Relaxed structures: TiPtPd2Si4

One point defect at a time was put into TiPtPd2Si4: Pd-on-Ti antisite; Si-on-Pd antisite (11-fold site); Si-on-Pt antisite. The perfect cell has 32 atoms. Its lattice was held, and the atoms relaxed.

TiPtPd2Si4 (Pm), relaxed in LDA (VASP):
{"group": "Pm", "cell": {"a": 5.294, "b": 3.608, "c": 6.389, "beta": 113.97}, "sites": [["Pd", "1a", 0.9966, 0, 0.8394], ["Pd", "1b", 0.0199, 0.5, 0.1641], ["Pt", "1a", 0.7406, 0, 0.344], ["Si", "1a", 0.3028, 0, 0.3963], ["Si", "1a", 0.5746, 0, 0.8974], ["Si", "1b", 0.4335, 0.5, 0.0948], ["Si", "1b", 0.6965, 0.5, 0.6134], ["Ti", "1b", 0.2355, 0.5, 0.6507]]}

A neutral Pd-on-Ti antisite in TiPtPd2Si4 (Pm), 32-atom cell, relaxed in LDA (VASP):
32
Lattice="0 -7.2158 0 3.7072 -3.6079 5.2038 -6.6678 0 7.314" pbc="T T T"
Pd 0.484 -5.412 0.788
Si -0.04 -7.22 2.325
Si -0.04 -3.603 2.325
Ti 1.231 -9.02 3.655
Pd 0.909 -5.412 3.715
Si -1.498 -5.412 3.945
Si -1.293 -1.804 3.932
Pd 3.049 -7.085 4.343
Pd 3.049 -3.739 4.343
Ti -4.047 -5.412 4.703
Ti -3.978 -1.804 4.688
Si 0.353 -7.252 5.351
Pd -2.039 -7.222 5.446
Pd -2.039 -3.602 5.446
Si 0.353 -3.572 5.351
Si 1.916 -5.412 6.133
Si 1.841 -9.02 6.201
Si -4.887 -7.224 6.315
Si -4.887 -3.599 6.315
Pd -0.904 -5.412 7.115
Pd -0.967 -9.02 7.165
Si -3.352 -5.412 7.181
Si -3.376 -1.804 7.193
Pt 1.184 -7.214 7.799
Pt 1.184 -3.61 7.799
Pd -6.044 -1.804 8.173
Si -1.575 -7.196 8.63
Si -1.575 -3.628 8.63
Pt -4.029 -7.202 8.799
Pt -4.029 -3.622 8.799
Si -2.794 -5.412 10.125
Si -2.86 -9.02 10.242

A neutral Si-on-Pd antisite (11-fold site) in TiPtPd2Si4 (Pm), 32-atom cell, relaxed in LDA (VASP):
32
Lattice="0 -7.2158 0 3.7072 -3.6079 5.2038 -6.6678 0 7.314" pbc="T T T"
Pd 0.472 -5.371 0.917
Pd 0.472 -1.845 0.917
Si -0.096 -7.216 2.374
Si 0.004 -3.608 2.486
Ti 1.311 -8.866 3.705
Ti 1.311 -5.566 3.705
Si -1.281 -5.441 3.97
Si -1.281 -1.775 3.97
Si 3.146 -7.216 4.499
Ti -4.012 -5.407 4.621
Ti -4.012 -1.809 4.621
Si 0.426 -3.608 5.199
Pd -2.117 -7.216 5.422
Si 0.281 -7.216 5.419
Pd -2.001 -3.608 5.401
Si 1.777 -9.035 6.241
Si -4.847 -7.216 6.25
Si 1.777 -5.397 6.241
Si -4.883 -3.608 6.174
Pd -0.985 -8.996 7.131
Si -3.416 -5.38 7.132
Pd -0.985 -5.436 7.131
Si -3.416 -1.835 7.132
Pt 1.214 -7.216 7.836
Pt 1.134 -3.608 7.823
Si -1.643 -7.216 8.619
Si -1.629 -3.608 8.577
Pt -4.083 -7.216 8.683
Pt -4.094 -3.608 8.775
Si -2.862 -9.028 10.144
Si -2.862 -5.404 10.144
Pd -3.522 -3.608 11.71

A neutral Si-on-Pt antisite in TiPtPd2Si4 (Pm), 32-atom cell, relaxed in LDA (VASP):
32
Lattice="0 -7.2158 0 3.7072 -3.6079 5.2038 -6.6678 0 7.314" pbc="T T T"
Si 0.045 -3.608 2.296
Si -0.223 -7.216 2.464
Ti 1.247 -8.92 3.655
Ti 1.247 -5.512 3.655
Si -1.299 -5.381 3.959
Si -1.299 -1.835 3.959
Pd 3.084 -3.608 4.407
Ti -4.049 -5.312 4.559
Ti -4.049 -1.903 4.559
Pd 3.222 -7.216 4.693
Si 0.407 -3.608 5.208
Pd -2.207 -7.216 5.304
Si 0.299 -7.216 5.373
Pd -2.038 -3.608 5.451
Si 1.913 -9.016 6.158
Si -4.868 -7.216 6.162
Si 1.913 -5.415 6.158
Si -4.855 -3.608 6.24
Pd -1.006 -8.878 7.106
Pd -1.006 -5.553 7.106
Si -3.411 -5.4 7.088
Si -3.411 -1.816 7.088
Pt 1.044 -3.608 7.688
Pt 1.256 -7.216 7.797
Pd -5.945 -5.579 8.227
Pd -5.945 -1.637 8.227
Si -1.563 -3.608 8.487
Si -1.934 -7.216 8.616
Pt -4.004 -3.608 8.764
Si -4.281 -7.216 9.294
Si -2.827 -9.058 10.269
Si -2.827 -5.373 10.269
